Relaxed structures: Mn3Pd12Sb

One point defect at a time was put into Mn3Pd12Sb: Pd vacancy (site 1 of 5); Pd vacancy (site 4 of 5). The perfect cell has 32 atoms. Its lattice was held, and the atoms relaxed.

Mn3Pd12Sb (P4/mmm), spin-polarized, relaxed in PBEsol:
{"group": "P4/mmm", "cell": {"a": 3.904, "c": 15.43}, "sites": [["Mn", "1a", 0, 0, 0], ["Mn", "2g", 0, 0, 0.244], ["Pd", "1c", 0.5, 0.5, 0], ["Pd", "1d", 0.5, 0.5, 0.5], ["Pd", "2h", 0.5, 0.5, 0.246], ["Pd", "4i", 0, 0.5, 0.1224], ["Pd", "4i", 0, 0.5, 0.3692], ["Sb", "1b", 0, 0, 0.5]]}

A neutral Pd vacancy (site 1 of 5) in Mn3Pd12Sb (P4/mmm), 32-atom cell, spin-polarized, relaxed in PBEsol:
{"group": "I4/mmm", "cell": {"a": 5.521, "c": 30.86}, "sites": [["Mn", "4c", 0, 0.5, 0], ["Mn", "8g", 0, 0.5, 0.1211], ["Pd", "2a", 0, 0, 0], ["Pd", "4e", 0, 0, 0.1214], ["Pd", "4e", 0, 0, 0.2503], ["Pd", "4e", 0, 0, 0.378], ["Pd", "16m", 0.2458, 0.2458, 0.4409], ["Pd", "16m", 0.2494, 0.2494, 0.184], ["Sb", "4d", 0, 0.5, 0.25]]}

A neutral Pd vacancy (site 1 of 5) in Mn3Pd12Sb (P4/mmm), 32-atom cell, spin-polarized, relaxed in r2SCAN:
{"group": "I4/mmm", "cell": {"a": 5.582, "c": 31.215}, "sites": [["Mn", "4c", 0, 0.5, 0], ["Mn", "8g", 0, 0.5, 0.1215], ["Pd", "2a", 0, 0, 0], ["Pd", "4e", 0, 0, 0.1216], ["Pd", "4e", 0, 0, 0.2503], ["Pd", "4e", 0, 0, 0.3776], ["Pd", "16m", 0.2457, 0.2457, 0.4406], ["Pd", "16m", 0.2493, 0.2493, 0.1846], ["Sb", "4d", 0, 0.5, 0.25]]}

A neutral Pd vacancy (site 4 of 5) in Mn3Pd12Sb (P4/mmm), 32-atom cell, spin-polarized, relaxed in PBEsol:
31
Lattice="3.9036 3.9036 0 3.9036 -3.9036 0 0 -3.9036 -15.4301" pbc="T T T"
Mn 3.904 -7.795 -15.399
Pd 2.012 -5.855 -15.363
Pd 5.795 -5.855 -15.363
Mn 3.904 -3.915 -15.399
Pd 1.952 -3.904 -13.537
Pd 5.855 -3.904 -13.537
Pd 3.904 -1.952 -13.537
Mn 3.904 -3.927 -11.699
Pd 1.897 -1.952 -11.694
Pd 5.91 -1.952 -11.694
Mn 3.904 0.023 -11.699
Pd 1.952 -3.904 -9.778
Pd 5.855 -3.904 -9.778
Pd 3.904 -1.952 -9.804
Pd 3.904 -5.855 -9.736
Sb 3.904 -3.908 -7.725
Pd 1.989 -1.952 -7.738
Pd 5.819 -1.952 -7.738
Sb 3.904 0.004 -7.725
Pd 3.904 -1.952 -5.664
Pd 1.952 0 -5.699
Pd 5.855 0 -5.699
Pd 3.904 1.952 -5.726
Mn 3.904 -3.909 -3.752
Pd 1.93 -1.952 -3.779
Pd 5.878 -1.952 -3.779
Mn 3.904 0.005 -3.752
Pd 3.904 -1.952 -1.88
Pd 1.952 0 -1.848
Pd 5.855 0 -1.848
Pd 3.904 1.952 -1.831

A neutral Pd vacancy (site 4 of 5) in Mn3Pd12Sb (P4/mmm), 32-atom cell, spin-polarized, relaxed in r2SCAN:
31
Lattice="3.9471 3.9471 0 3.9471 -3.9471 0 0 -3.9471 -15.6073" pbc="T T T"
Mn 3.947 -7.877 -15.573
Mn 3.947 -3.964 -15.573
Pd 2.021 -5.921 -15.542
Pd 5.873 -5.921 -15.542
Pd 1.974 -3.947 -13.69
Pd 5.921 -3.947 -13.69
Pd 3.947 -1.974 -13.688
Mn 3.947 -3.98 -11.826
Pd 1.934 -1.974 -11.816
Pd 5.96 -1.974 -11.816
Mn 3.947 0.033 -11.826
Pd 1.974 -3.947 -9.871
Pd 5.921 -3.947 -9.871
Pd 3.947 -1.974 -9.891
Pd 3.947 -5.921 -9.835
Sb 3.947 -3.949 -7.814
Pd 2.009 -1.974 -7.827
Pd 5.886 -1.974 -7.827
Sb 3.947 0.002 -7.814
Pd 1.974 0 -5.785
Pd 5.921 0 -5.785
Pd 3.947 1.974 -5.806
Pd 3.947 -1.974 -5.747
Mn 3.947 -3.953 -3.804
Pd 1.956 -1.974 -3.831
Pd 5.938 -1.974 -3.831
Mn 3.947 0.006 -3.804
Pd 3.947 -1.974 -1.9
Pd 1.974 0 -1.872
Pd 5.921 0 -1.872
Pd 3.947 1.974 -1.865
